Relaxed structures from a DFT study of interstitial Cu in AlP (F-43m)

They can include metastable forms and reference structures, such as a clean host or a free molecule. Learned potentials proposed many of the starting structures, and made any amorphous part.

A periodic cell (Al27CuP27, charge +1), relaxed in r2SCAN:
55
Lattice="-8.2175 0 8.2175 0 8.2175 8.2175 -8.2175 8.2175 0" pbc="T T T"
Al -5.469 5.458 0.034
Al -0.031 2.671 2.686
Al -2.743 5.452 2.726
Al -5.476 8.185 2.731
P -4.108 4.089 4.091
P -6.845 6.824 4.093
P -9.589 9.555 4.102
Al -5.479 0.04 5.456
Al -2.741 2.721 5.457
Al -10.904 5.457 5.466
Al -5.476 5.454 5.46
Al -0.054 5.458 5.45
Al -8.207 8.186 5.461
Al -2.745 8.186 5.459
Al -5.478 10.88 5.458
P -6.846 4.089 6.828
P -9.581 6.838 6.84
P -4.109 6.824 6.827
P -12.316 9.576 6.838
P -6.854 9.563 6.836
P -9.589 12.301 6.833
Al -5.479 2.721 8.195
Al -8.212 5.453 8.191
Al -2.744 5.454 8.192
Al -10.951 8.203 8.203
Al -5.478 8.186 8.19
Al -0.019 8.205 8.219
Al -8.218 10.936 8.199
Al -2.702 10.888 8.234
P -9.585 4.097 9.568
P -12.312 6.838 9.575
P -6.862 6.839 9.559
P -15.05 9.555 9.565
P -9.588 9.577 9.565
P -4.121 9.556 9.573
P -12.321 12.3 9.564
P -6.851 12.3 9.569
P -9.584 15.027 9.569
Al -5.486 5.457 10.88
Al -8.224 8.205 10.929
Al -2.717 8.204 10.917
Al -10.955 10.935 10.936
Al -5.476 10.941 10.942
Al -8.208 13.669 10.946
P -9.592 6.84 12.292
P -12.318 9.563 12.3
P -6.86 9.578 12.294
P -15.086 12.292 12.284
P -9.586 12.3 12.303
P -12.331 15.052 12.306
Al -8.212 10.941 13.678
Cu -13.691 13.61 13.681
P -9.58 9.556 15.032
P -15.063 15.054 15.042
P -12.304 12.289 15.068

A periodic cell (Al27CuP27, charge -1), relaxed in r2SCAN:
55
Lattice="-8.2175 0 8.2175 0 8.2175 8.2175 -8.2175 8.2175 0" pbc="T T T"
Al -5.464 5.467 0.005
Al -5.471 2.732 2.744
Al -8.174 5.481 2.735
Al -2.735 5.473 2.739
Al -5.474 8.181 2.74
P -4.114 4.12 4.117
P -6.855 6.861 4.126
P -9.583 9.582 4.101
Al -8.191 2.738 5.474
Al -10.832 5.493 5.506
Al -5.487 5.484 5.493
Al -0.002 5.466 5.466
Al -8.231 8.22 5.493
Al -2.74 8.185 5.474
Al -5.518 10.801 5.523
Al -10.959 10.949 5.476
P -12.329 9.582 6.843
P -9.584 12.326 6.832
P -6.865 4.121 6.865
P -9.592 6.904 6.907
P -4.122 6.866 6.859
P -6.926 9.575 6.927
Al -5.473 2.736 8.191
Al -8.223 5.487 8.231
Al -2.732 5.48 8.177
Al -5.49 8.218 8.234
Al -10.951 8.29 8.287
Al -8.289 10.955 8.292
P -12.339 12.359 9.483
P -9.578 4.098 9.58
P -12.316 6.844 9.582
P -6.899 6.9 9.604
P -15.049 9.577 9.579
P -4.1 9.578 9.585
P -6.831 12.326 9.587
P -9.571 15.053 9.573
P -9.704 9.715 9.708
Al -5.491 5.488 10.837
Al -8.282 8.29 10.956
Al -16.418 10.941 10.952
Al -10.947 16.415 10.951
Al -11.2 11.205 11.201
P -9.58 6.845 12.32
P -6.839 9.583 12.331
P -15.075 12.313 12.341
P -9.489 12.365 12.342
P -12.318 15.078 12.327
P -12.358 9.503 12.354
Cu -12.745 12.705 12.755
Al -13.678 16.429 13.682
P -9.577 9.577 15.049
P -12.337 12.315 15.077
P -15.052 15.051 15.053
Al -10.949 10.939 16.421
Al -16.42 16.418 16.423

A periodic cell (Al27CuP27, net moment 1 μB), relaxed in r2SCAN with forces of up to 0.14 eV/Å left:
55
Lattice="-8.2175 0 8.2175 0 8.2175 8.2175 -8.2175 8.2175 0" pbc="T T T"
Al -5.472 5.475 0.012
Al -5.47 2.737 2.745
Al -8.189 5.48 2.741
Al -2.736 5.472 2.741
Al -5.48 8.193 2.741
Al -8.205 10.931 2.725
P -4.113 4.119 4.116
P -6.854 6.858 4.126
P -9.588 9.583 4.103
Al -8.197 2.737 5.483
Al -2.741 2.736 5.474
Al -10.825 5.517 5.532
Al -5.486 5.481 5.49
Al -0.007 5.476 5.477
Al -13.692 8.218 5.477
Al -8.227 8.223 5.483
Al -2.739 8.195 5.484
Al -5.532 10.811 5.539
P -12.327 9.589 6.843
P -9.591 12.328 6.838
P -6.862 4.124 6.864
P -9.579 6.91 6.91
P -4.124 6.86 6.857
P -6.918 9.573 6.919
Al -5.48 2.736 8.199
Al -8.227 5.479 8.23
Al -2.738 5.481 8.193
Al -5.48 8.222 8.231
Al -2.72 10.93 8.211
Al -10.969 8.273 8.271
Al -8.271 10.973 8.272
P -12.344 12.352 9.533
P -9.581 4.1 9.586
P -12.319 6.847 9.591
P -6.908 6.909 9.584
P -15.053 9.575 9.576
P -4.102 9.581 9.59
P -6.837 12.325 9.593
P -9.573 15.051 9.577
P -9.667 9.677 9.669
Al -5.526 5.519 10.827
Al -10.94 16.414 10.943
Al -8.269 8.273 10.973
Al -11.072 11.071 11.073
P -9.588 6.848 12.324
P -6.842 9.59 12.329
P -15.075 12.32 12.333
P -9.534 12.352 12.346
P -12.325 15.072 12.329
P -12.351 9.543 12.352
Cu -12.772 12.749 12.777
P -9.574 9.575 15.057
P -12.328 12.32 15.079
P -15.051 15.05 15.056
Al -16.421 16.415 16.425

A periodic cell (Al27CuP27, net moment 1 μB), relaxed in r2SCAN with forces of up to 0.20 eV/Å left:
55
Lattice="-8.2175 0 8.2175 0 8.2175 8.2175 -8.2175 8.2175 0" pbc="T T T"
Cu -2.691 2.725 2.636
Al -8.206 5.486 2.736
P -4.099 4.118 4.106
P -6.832 6.855 4.096
P -9.563 9.589 4.121
Al -5.477 0.014 5.479
Al -8.2 2.746 5.476
Al -10.945 5.485 5.471
Al -5.5 5.5 5.504
Al -8.169 8.181 5.503
Al -10.949 10.961 5.518
P -6.832 4.119 6.839
P -9.587 6.861 6.843
P -4.089 6.854 6.832
P -6.838 9.609 6.84
P -12.328 9.598 6.851
P -9.579 12.347 6.851
Al -8.206 0.011 8.212
Al -5.475 2.751 8.216
Al -13.692 5.487 8.208
Al -8.152 5.517 8.16
Al -2.733 5.489 8.218
Al -10.951 8.226 8.212
Al -5.502 8.175 8.167
Al -8.211 10.964 8.211
P -9.561 4.147 9.554
P -12.326 6.862 9.573
P -6.838 6.861 9.584
P -15.058 9.6 9.578
P -9.579 9.599 9.579
P -4.128 9.587 9.558
P -12.318 12.34 9.583
P -6.847 12.344 9.575
P -9.576 15.078 9.584
Al -10.952 5.503 10.941
Al -5.472 5.486 10.948
Al -13.69 8.226 10.949
Al -8.209 8.224 10.946
Al -16.387 10.977 10.948
Al -5.51 10.967 10.95
Al -10.945 10.965 10.951
Al -10.958 16.399 10.955
P -9.576 6.857 12.316
P -12.314 9.597 12.316
P -6.845 9.595 12.321
P -9.573 12.336 12.323
P -15.054 12.351 12.328
P -12.328 15.074 12.33
Al -8.211 5.492 13.695
Al -10.944 8.222 13.685
Al -13.688 10.962 13.682
P -12.327 12.345 15.047
P -9.573 9.595 15.054
P -15.059 15.082 15.061
Al -10.95 10.97 16.38

A periodic cell (Al64CuP64, charge +1), relaxed in r2SCAN:
129
Lattice="-10.9567 0 10.9567 0 10.9567 10.9567 -10.9567 10.9567 0" pbc="T T T"
Al -0.027 0.025 0.027
Al -2.739 2.735 0.006
Al -5.442 5.439 0.037
Al -8.213 8.22 0.063
Al -2.739 0.001 2.739
Al -5.472 2.735 2.74
Al -0.007 2.735 2.74
Al -8.215 5.477 2.748
Al -2.739 5.467 2.74
Al -10.957 8.219 2.746
Al -5.475 8.215 2.749
Al -8.219 10.959 2.748
P -4.111 4.107 4.111
P -6.848 6.849 4.111
P -9.587 9.588 4.11
P -12.325 12.321 4.11
Al -0.034 5.441 5.444
Al -5.452 0.025 5.452
Al -8.215 2.748 5.476
Al -2.739 2.735 5.472
Al -10.956 5.482 5.48
Al -5.479 5.478 5.479
Al -13.689 8.219 5.478
Al -8.218 8.218 5.481
Al -2.749 8.215 5.475
Al -10.955 10.954 5.481
Al -5.48 10.956 5.48
Al -8.219 13.687 5.478
P -6.848 4.112 6.847
P -4.111 6.849 6.847
P -9.587 6.85 6.848
P -12.326 9.588 6.849
P -6.848 9.588 6.848
P -9.587 12.325 6.848
P -15.065 12.327 6.851
P -12.33 15.061 6.853
Al -8.218 0.065 8.217
Al -10.959 2.748 8.221
Al -5.477 2.748 8.214
Al -13.688 5.477 8.22
Al -8.218 5.482 8.217
Al -2.748 5.478 8.214
Al -16.373 8.219 8.222
Al -10.955 8.218 8.218
Al -5.481 8.218 8.217
Al -0.064 8.22 8.212
Al -13.688 10.959 8.216
Al -8.218 10.953 8.218
Al -2.748 10.959 8.219
Al -10.958 13.687 8.216
Al -5.477 13.686 8.219
Al -8.218 16.373 8.217
P -9.588 4.112 9.587
P -12.325 6.849 9.587
P -6.849 6.85 9.586
P -15.056 9.598 9.6
P -9.588 9.588 9.587
P -4.11 9.588 9.586
P -17.795 12.338 9.597
P -12.327 12.328 9.587
P -6.849 12.326 9.586
P -15.068 15.069 9.585
P -9.597 15.061 9.597
P -12.333 17.798 9.594
Al -8.222 2.748 10.959
Al -10.957 5.478 10.956
Al -5.481 5.481 10.954
Al -13.686 8.214 10.96
Al -8.218 8.218 10.954
Al -2.747 8.22 10.957
Al -16.427 10.967 10.964
Al -10.956 10.956 10.955
Al -5.48 10.954 10.955
Al -13.696 13.699 10.953
Al -8.216 13.687 10.958
Al -10.965 16.43 10.964
P -12.325 4.107 12.324
P -9.588 6.849 12.323
P -15.062 6.851 12.33
P -17.792 9.599 12.336
P -12.327 9.59 12.326
P -6.849 9.588 12.325
P -20.541 12.327 12.328
P -15.062 12.336 12.33
P -9.589 12.328 12.325
P -4.11 12.321 12.325
P -17.807 15.069 12.325
P -12.332 15.066 12.33
P -6.854 15.061 12.33
P -15.068 17.808 12.324
P -9.594 17.797 12.332
P -12.327 20.539 12.327
Al -8.221 5.477 13.687
Al -10.96 8.215 13.686
Al -5.478 8.22 13.688
Al -13.697 10.958 13.695
Al -8.217 10.959 13.686
Al -16.439 13.699 13.696
Al -10.955 13.7 13.695
Al -13.696 16.442 13.695
P -12.33 6.852 15.063
P -15.066 9.59 15.065
P -9.6 9.599 15.055
P -17.804 12.328 15.065
P -12.332 12.336 15.06
P -6.852 12.326 15.064
P -20.539 15.061 15.062
P -15.062 15.066 15.06
P -9.587 15.068 15.067
P -17.798 17.797 15.058
P -12.326 17.808 15.067
P -15.066 20.54 15.065
Al -8.223 8.22 16.371
Al -10.966 10.968 16.426
Al -13.697 13.7 16.437
Al -16.428 16.43 16.427
P -12.337 9.6 17.791
P -15.066 12.328 17.803
P -9.598 12.338 17.794
P -17.795 15.06 17.795
P -12.325 15.068 17.805
P -20.56 17.796 17.788
P -15.06 17.797 17.798
P -17.804 20.551 17.802
Cu -19.171 19.123 19.179
P -12.327 12.326 20.54
P -15.062 15.061 20.538
P -20.547 20.552 20.545
P -17.788 17.793 20.561

A periodic cell (Al64CuP64, net moment 1 μB), relaxed in r2SCAN with forces of up to 0.14 eV/Å left:
129
Lattice="-10.9567 0 10.9567 0 10.9567 10.9567 -10.9567 10.9567 0" pbc="T T T"
Al -5.482 5.481 0
Al -8.222 8.219 0.003
Cu -2.711 2.729 2.662
P -4.114 4.109 4.117
P -6.849 6.85 4.108
P -9.587 9.59 4.099
P -12.324 12.327 4.115
Al -8.229 2.742 5.486
Al -10.955 5.479 5.478
Al -5.502 5.498 5.51
Al -8.219 8.219 5.482
Al -2.744 8.222 5.481
Al -10.927 10.929 5.505
Al -16.442 10.955 5.487
Al -13.702 13.696 5.541
Al -10.954 16.441 5.486
P -6.851 4.11 6.849
P -9.586 6.849 6.844
P -4.107 6.852 6.848
P -12.333 9.589 6.848
P -6.846 9.589 6.843
P -9.585 12.334 6.848
P -15.078 12.322 6.86
P -12.322 15.077 6.859
Al -8.221 0.003 8.216
Al -10.951 2.742 8.207
Al -5.482 2.744 8.224
Al -8.219 5.479 8.212
Al -2.746 5.481 8.224
Al -16.435 8.219 8.218
Al -10.947 8.219 8.213
Al -5.48 8.218 8.211
Al -0.001 8.219 8.216
Al -8.22 10.948 8.213
Al -13.698 10.955 8.225
Al -10.956 13.694 8.224
Al -8.221 16.435 8.218
P -9.582 4.107 9.58
P -6.847 6.849 9.585
P -12.327 6.854 9.58
P -15.065 9.587 9.589
P -9.59 9.592 9.587
P -4.102 9.586 9.581
P -17.805 12.328 9.59
P -12.33 12.33 9.589
P -6.851 12.331 9.583
P -15.068 15.069 9.588
P -9.588 15.066 9.587
P -12.326 17.806 9.59
Al -10.909 5.511 10.917
Al -5.505 10.919 10.924
Al -8.215 2.742 10.956
Al -13.695 8.221 10.958
Al -8.221 8.22 10.95
Al -2.743 8.213 10.958
Al -16.432 10.957 10.959
Al -10.956 10.958 10.959
Al -13.701 13.698 10.961
Al -8.227 13.693 10.958
Al -16.433 16.437 10.959
Al -10.957 16.432 10.96
P -12.304 4.13 12.306
P -15.073 6.854 12.318
P -9.582 6.857 12.327
P -17.803 9.587 12.326
P -12.328 9.592 12.325
P -6.852 9.587 12.329
P -20.54 12.322 12.317
P -15.067 12.329 12.327
P -9.589 12.329 12.328
P -4.125 12.315 12.315
P -17.804 15.069 12.324
P -12.328 15.068 12.327
P -6.858 15.075 12.32
P -15.065 17.809 12.326
P -9.588 17.805 12.326
P -12.321 20.542 12.321
Al -13.697 5.524 13.692
Al -8.212 5.482 13.69
Al -16.433 8.221 13.698
Al -10.955 8.223 13.689
Al -5.481 8.211 13.691
Al -19.168 10.955 13.692
Al -13.699 10.958 13.695
Al -8.229 10.953 13.692
Al -21.85 13.704 13.694
Al -16.433 13.699 13.693
Al -10.958 13.697 13.696
Al -5.534 13.693 13.696
Al -13.699 16.434 13.695
Al -8.226 16.435 13.699
Al -10.954 19.167 13.694
Al -13.706 21.853 13.697
P -12.32 6.855 15.071
P -15.066 9.591 15.066
P -9.589 9.587 15.063
P -17.805 12.329 15.063
P -12.326 12.327 15.066
P -6.861 12.321 15.075
P -20.533 15.083 15.075
P -15.066 15.068 15.065
P -9.59 15.067 15.067
P -17.807 17.808 15.068
P -12.329 17.808 15.065
P -15.079 20.536 15.076
Al -8.222 8.22 16.438
Al -16.432 10.958 16.435
Al -10.954 10.954 16.435
Al -19.168 13.697 16.437
Al -13.697 13.697 16.434
Al -16.434 16.434 16.434
Al -13.699 19.167 16.44
P -12.327 9.588 17.802
P -15.063 12.328 17.803
P -9.59 12.327 17.803
P -17.806 15.07 17.806
P -12.325 15.068 17.801
P -20.544 17.809 17.808
P -15.07 17.807 17.805
P -17.808 20.546 17.808
Al -13.697 10.953 19.163
Al -16.434 13.694 19.163
Al -13.695 16.437 19.164
P -12.318 12.323 20.536
P -15.076 15.079 20.532
P -17.808 17.808 20.545
P -20.543 20.545 20.541
Al -13.7 13.7 21.853
Al -21.908 21.909 21.909

A periodic cell (Al27CuP27, charge +1), relaxed in HSE06:
55
Lattice="-8.2175 0 8.2175 0 8.2175 8.2175 -8.2175 8.2175 0" pbc="T T T"
Al -5.469 5.458 0.034
Al -0.031 2.671 2.686
Al -2.743 5.452 2.726
Al -5.476 8.185 2.731
P -4.108 4.089 4.091
P -6.845 6.824 4.093
P -9.589 9.555 4.102
Al -5.479 0.04 5.456
Al -2.741 2.721 5.457
Al -10.904 5.457 5.466
Al -5.476 5.454 5.46
Al -0.054 5.458 5.45
Al -8.207 8.186 5.461
Al -2.745 8.186 5.459
Al -5.478 10.88 5.458
P -6.846 4.089 6.828
P -9.581 6.838 6.84
P -4.109 6.824 6.827
P -12.316 9.576 6.838
P -6.854 9.563 6.836
P -9.589 12.301 6.833
Al -5.479 2.721 8.195
Al -8.212 5.453 8.191
Al -2.744 5.454 8.192
Al -10.951 8.203 8.203
Al -5.478 8.186 8.19
Al -0.019 8.205 8.219
Al -8.218 10.936 8.199
Al -2.702 10.888 8.234
P -9.585 4.097 9.568
P -12.312 6.838 9.575
P -6.862 6.839 9.559
P -15.05 9.555 9.565
P -9.588 9.577 9.565
P -4.121 9.556 9.573
P -12.321 12.3 9.564
P -6.851 12.3 9.569
P -9.584 15.027 9.569
Al -5.486 5.457 10.88
Al -8.224 8.205 10.929
Al -2.717 8.204 10.917
Al -10.955 10.935 10.936
Al -5.476 10.941 10.942
Al -8.208 13.669 10.946
P -9.592 6.84 12.292
P -12.318 9.563 12.3
P -6.86 9.578 12.294
P -15.086 12.292 12.284
P -9.586 12.3 12.303
P -12.331 15.052 12.306
Al -8.212 10.941 13.678
Cu -13.691 13.61 13.681
P -9.58 9.556 15.032
P -15.063 15.054 15.042
P -12.304 12.289 15.068

A periodic cell (Al27CuP27, net moment 1 μB), relaxed in HSE06:
55
Lattice="-8.2175 0 8.2175 0 8.2175 8.2175 -8.2175 8.2175 0" pbc="T T T"
Cu -2.698 2.728 2.651
Al -8.211 5.484 2.737
P -4.114 4.129 4.106
P -6.829 6.858 4.085
P -9.564 9.588 4.132
Al -5.478 0.008 5.482
Al -8.205 2.743 5.475
Al -10.945 5.486 5.469
Al -5.509 5.51 5.511
Al -8.163 8.175 5.507
Al -10.953 10.973 5.519
P -6.832 4.11 6.836
P -9.591 6.86 6.845
P -4.083 6.856 6.831
P -12.323 9.595 6.843
P -6.84 9.616 6.837
P -9.57 12.346 6.851
Al -8.204 0.011 8.211
Al -5.471 2.745 8.211
Al -13.694 5.489 8.209
Al -8.145 5.52 8.155
Al -2.734 5.482 8.214
Al -10.953 8.226 8.213
Al -5.511 8.172 8.16
Al -8.21 10.962 8.217
P -9.555 4.151 9.554
P -12.323 6.858 9.574
P -6.841 6.864 9.592
P -15.055 9.6 9.576
P -9.582 9.596 9.582
P -4.129 9.578 9.552
P -12.32 12.334 9.582
P -6.848 12.349 9.575
P -9.575 15.073 9.575
Al -10.948 5.507 10.945
Al -5.469 5.485 10.946
Al -13.685 8.228 10.943
Al -16.38 10.973 10.948
Al -5.517 10.964 10.946
Al -8.209 8.229 10.953
Al -10.948 10.962 10.951
Al -10.95 16.394 10.951
P -9.575 6.86 12.322
P -12.318 9.598 12.316
P -6.841 9.594 12.328
P -15.05 12.347 12.324
P -9.578 12.334 12.323
P -12.326 15.077 12.326
Al -8.206 5.489 13.691
Al -10.944 8.229 13.684
Al -13.684 10.965 13.684
P -12.327 12.351 15.049
P -9.574 9.595 15.059
P -15.063 15.078 15.062
Al -10.951 10.973 16.379

A periodic cell (Al27CuP27, net moment 1 μB), relaxed in HSE06:
55
Lattice="-8.2175 0 8.2175 0 8.2175 8.2175 -8.2175 8.2175 0" pbc="T T T"
Al -5.479 5.458 0.031
Al -0.041 2.664 2.678
Al -2.74 5.452 2.725
Al -5.481 8.191 2.724
P -4.108 4.084 4.089
P -6.848 6.824 4.087
P -9.587 9.566 4.102
Al -10.903 5.458 5.457
Al -5.475 5.451 5.456
Al -0.049 5.459 5.457
Al -8.213 8.189 5.457
Al -2.741 8.19 5.464
Al -10.957 10.933 5.462
Al -5.478 10.882 5.458
P -6.843 4.088 6.826
P -9.577 6.835 6.834
P -4.108 6.822 6.833
P -12.321 9.565 6.832
P -6.851 9.564 6.834
P -9.588 12.301 6.833
Al -8.215 5.45 8.195
Al -10.952 8.195 8.2
Al -5.473 8.193 8.198
Al -0.048 8.223 8.247
Al -13.693 10.931 8.196
Al -8.222 10.933 8.203
Al -2.692 10.881 8.244
Al -10.95 13.668 8.2
P -9.587 4.102 9.571
P -12.318 6.837 9.579
P -6.853 6.835 9.555
P -15.054 9.564 9.564
P -9.587 9.568 9.565
P -4.117 9.564 9.576
P -12.321 12.302 9.563
P -6.855 12.3 9.574
P -9.584 15.036 9.569
Al -5.478 5.459 10.89
Al -8.22 8.195 10.932
Al -2.683 8.222 10.894
Al -10.95 10.933 10.931
Al -5.479 10.931 10.941
Al -8.219 13.669 10.938
P -9.596 6.839 12.3
P -12.32 9.563 12.301
P -6.855 9.567 12.3
P -15.089 12.292 12.281
P -9.583 12.301 12.3
P -12.31 15.062 12.291
Al -5.48 8.216 13.673
Al -8.215 10.935 13.675
Cu -13.693 13.642 13.672
P -9.582 9.565 15.034
P -12.3 12.29 15.072
P -15.082 15.061 15.06

A periodic cell (Al27CuP27, charge -1), relaxed in HSE06:
55
Lattice="-8.2175 0 8.2175 0 8.2175 8.2175 -8.2175 8.2175 0" pbc="T T T"
Al -5.468 5.468 0.004
Al -8.165 5.482 2.732
Al -2.742 5.487 2.747
Al -5.47 8.171 2.741
P -4.105 4.104 4.109
P -6.857 6.864 4.132
P -9.588 9.591 4.096
Al -8.193 2.744 5.475
Al -10.827 5.494 5.506
Al -5.475 5.479 5.479
Al -0.001 5.467 5.469
Al -8.238 8.225 5.49
Al -2.744 8.177 5.473
Al -5.522 10.798 5.53
Al -10.96 10.946 5.485
P -12.333 9.579 6.849
P -9.58 12.323 6.836
P -6.855 4.125 6.859
P -9.586 6.906 6.913
P -4.132 6.866 6.86
P -6.93 9.566 6.934
Al -5.473 2.739 8.195
Al -8.227 5.474 8.232
Al -2.73 5.484 8.171
Al -5.485 8.223 8.244
Al -10.941 8.298 8.287
Al -8.292 10.946 8.293
P -12.332 12.362 9.483
P -9.593 4.102 9.594
P -12.312 6.848 9.57
P -6.906 6.898 9.595
P -15.043 9.569 9.58
P -4.095 9.592 9.589
P -6.833 12.32 9.582
P -9.571 15.049 9.576
P -9.708 9.723 9.713
Al -5.493 5.49 10.832
Al -8.282 8.294 10.946
Al -16.418 10.938 10.944
Al -10.944 16.419 10.945
Al -5.481 10.946 10.965
Al -11.205 11.205 11.204
P -9.57 6.852 12.319
P -6.849 9.58 12.337
P -15.08 12.31 12.338
P -9.49 12.367 12.334
P -12.313 15.081 12.321
P -12.36 9.503 12.355
Cu -12.749 12.708 12.76
Al -13.677 16.429 13.68
P -9.576 9.57 15.041
P -12.332 12.314 15.083
P -15.051 15.055 15.053
Al -10.939 10.936 16.418
Al -16.422 16.416 16.425

A periodic cell (Al27CuP27, charge +1), relaxed in DD-RSH-CAM:
55
Lattice="-8.2175 0 8.2175 0 8.2175 8.2175 -8.2175 8.2175 0" pbc="T T T"
Al -5.47 5.455 0.043
Al -0.033 2.671 2.686
Al -2.744 5.449 2.724
Al -5.479 8.186 2.728
P -4.108 4.089 4.09
P -6.843 6.822 4.093
P -9.589 9.559 4.1
Al -0.061 5.458 5.45
Al -5.479 0.042 5.457
Al -2.742 2.721 5.456
Al -10.895 5.455 5.465
Al -5.476 5.45 5.461
Al -8.209 8.186 5.457
Al -2.745 8.188 5.462
Al -5.477 10.873 5.459
P -6.847 4.088 6.827
P -9.577 6.839 6.841
P -4.109 6.824 6.826
P -12.316 9.578 6.837
P -6.856 9.561 6.836
P -9.591 12.3 6.832
Al -5.48 2.72 8.193
Al -8.212 5.449 8.192
Al -2.743 5.454 8.191
Al -10.952 8.202 8.202
Al -5.474 8.188 8.189
Al -0.023 8.21 8.225
Al -8.218 10.934 8.2
Al -2.701 10.887 8.236
P -9.585 4.093 9.568
P -12.313 6.839 9.577
P -6.861 6.841 9.554
P -15.054 9.56 9.565
P -9.587 9.574 9.567
P -4.117 9.558 9.571
P -12.321 12.3 9.561
P -6.853 12.299 9.575
P -9.587 15.031 9.567
Al -5.487 5.458 10.874
Al -8.221 8.202 10.932
Al -2.711 8.211 10.913
Al -10.954 10.934 10.935
Al -5.472 10.939 10.94
Al -8.21 13.674 10.944
P -9.598 6.84 12.292
P -12.317 9.56 12.298
P -6.858 9.581 12.294
P -15.091 12.285 12.279
P -9.579 12.299 12.3
P -12.319 15.06 12.296
Al -8.213 10.938 13.68
Cu -13.691 13.617 13.682
P -9.582 9.558 15.038
P -12.296 12.282 15.075
P -15.073 15.06 15.054

A periodic cell (Al27CuP27, net moment 1 μB), relaxed in DD-RSH-CAM:
55
Lattice="-8.2175 0 8.2175 0 8.2175 8.2175 -8.2175 8.2175 0" pbc="T T T"
Cu -2.698 2.727 2.653
Al -8.211 5.483 2.737
P -4.117 4.134 4.109
P -6.829 6.859 4.083
P -9.559 9.582 4.136
Al -5.479 0.007 5.482
Al -8.205 2.743 5.474
Al -10.945 5.485 5.468
Al -5.51 5.511 5.511
Al -8.16 8.173 5.511
Al -10.951 10.972 5.524
P -6.832 4.109 6.836
P -9.592 6.861 6.846
P -4.082 6.857 6.831
P -12.323 9.595 6.843
P -6.84 9.618 6.837
P -9.568 12.347 6.852
Al -8.203 0.011 8.211
Al -5.471 2.744 8.211
Al -13.695 5.49 8.208
Al -8.145 5.521 8.156
Al -2.734 5.48 8.215
Al -10.952 8.228 8.214
Al -5.515 8.171 8.157
Al -8.21 10.961 8.218
P -4.132 9.574 9.548
P -9.553 4.154 9.552
P -12.325 6.861 9.571
P -6.842 6.864 9.594
P -15.054 9.599 9.575
P -9.583 9.597 9.583
P -12.32 12.334 9.582
P -6.85 12.35 9.574
P -9.574 15.072 9.574
Al -10.948 5.516 10.946
Al -5.469 5.484 10.946
Al -13.685 8.229 10.943
Al -5.523 10.963 10.945
Al -8.21 8.23 10.952
Al -16.374 10.971 10.95
Al -10.948 10.962 10.951
Al -10.95 16.389 10.951
P -9.572 6.862 12.325
P -12.318 9.598 12.315
P -6.842 9.593 12.329
P -15.048 12.349 12.326
P -9.578 12.334 12.323
P -12.327 15.075 12.327
Al -8.204 5.489 13.693
Al -10.945 8.23 13.684
Al -13.684 10.964 13.683
P -12.328 12.353 15.046
P -9.573 9.594 15.058
P -15.063 15.08 15.062
Al -10.952 10.973 16.372

A periodic cell (Al27CuP27, charge -1), relaxed in DD-RSH-CAM:
55
Lattice="-8.2175 0 8.2175 0 8.2175 8.2175 -8.2175 8.2175 0" pbc="T T T"
Al -5.462 5.471 0.007
Al -5.469 2.729 2.748
Al -8.179 5.483 2.74
Al -2.738 5.474 2.742
Al -5.468 8.187 2.749
P -4.111 4.118 4.115
P -6.855 6.863 4.131
P -9.585 9.585 4.095
Al -8.201 2.743 5.476
Al -10.83 5.515 5.529
Al -5.481 5.482 5.488
Al -0.005 5.47 5.467
Al -13.678 8.215 5.464
Al -8.233 8.223 5.484
Al -2.75 8.192 5.472
Al -10.962 10.946 5.475
Al -5.541 10.795 5.554
P -12.334 9.588 6.847
P -9.59 12.33 6.834
P -6.863 4.122 6.863
P -9.58 6.913 6.915
P -4.128 6.869 6.859
P -6.938 9.562 6.94
Al -5.474 2.741 8.202
Al -8.226 5.473 8.231
Al -2.739 5.484 8.182
Al -5.481 8.22 8.238
Al -2.728 10.933 8.205
Al -10.961 8.286 8.278
Al -8.283 10.962 8.285
P -12.339 12.363 9.514
P -9.582 4.093 9.584
P -12.315 6.849 9.586
P -6.912 6.908 9.592
P -15.048 9.573 9.58
P -4.095 9.582 9.585
P -6.831 12.329 9.592
P -9.571 15.055 9.573
P -9.681 9.695 9.684
Al -5.516 5.512 10.832
Al -16.419 10.936 10.949
Al -10.947 16.417 10.949
Al -8.276 8.284 10.967
Al -11.122 11.127 11.121
P -9.585 6.85 12.321
P -6.845 9.59 12.337
P -15.084 12.309 12.338
P -9.521 12.367 12.341
P -12.316 15.085 12.322
P -12.356 9.546 12.353
Cu -12.725 12.681 12.733
P -9.577 9.573 15.05
P -12.329 12.312 15.086
P -15.048 15.049 15.05
Al -16.416 16.411 16.421

A periodic cell (Al27CuP27, net moment 1 μB), relaxed in DD-RSH-CAM:
55
Lattice="-8.2175 0 8.2175 0 8.2175 8.2175 -8.2175 8.2175 0" pbc="T T T"
Al -2.688 2.662 0.029
Al -5.477 5.456 0.04
Al -0.045 2.663 2.675
Al -2.74 5.452 2.726
Al -5.481 8.19 2.725
P -4.108 4.084 4.089
P -6.849 6.824 4.086
P -9.588 9.566 4.102
Al -10.895 5.457 5.459
Al -5.475 5.451 5.455
Al -0.057 5.458 5.455
Al -8.213 8.188 5.456
Al -2.742 8.187 5.465
Al -10.957 10.933 5.461
Al -5.477 10.875 5.458
P -6.841 4.09 6.826
P -9.576 6.837 6.835
P -4.109 6.821 6.834
P -12.319 9.568 6.835
P -6.853 9.563 6.834
P -9.589 12.3 6.834
Al -8.216 5.448 8.195
Al -10.95 8.194 8.202
Al -5.472 8.193 8.198
Al -0.047 8.223 8.244
Al -13.694 10.931 8.195
Al -8.222 10.932 8.203
Al -10.95 13.667 8.2
P -9.588 4.104 9.571
P -12.317 6.839 9.581
P -6.854 6.835 9.552
P -15.053 9.562 9.563
P -9.587 9.57 9.566
P -4.118 9.566 9.577
P -12.321 12.302 9.562
P -6.856 12.299 9.575
P -9.583 15.036 9.569
Al -5.48 5.458 10.883
Al -8.221 8.194 10.929
Al -2.685 8.223 10.895
Al -10.95 10.933 10.931
Al -5.479 10.931 10.942
Al -8.219 13.667 10.939
P -9.598 6.841 12.299
P -12.318 9.562 12.301
P -6.859 9.57 12.298
P -15.094 12.286 12.277
P -9.583 12.301 12.3
P -12.307 15.066 12.289
Al -5.48 8.229 13.673
Al -8.214 10.937 13.676
Cu -13.693 13.642 13.672
P -9.581 9.565 15.031
P -12.296 12.284 15.077
P -15.083 15.065 15.061
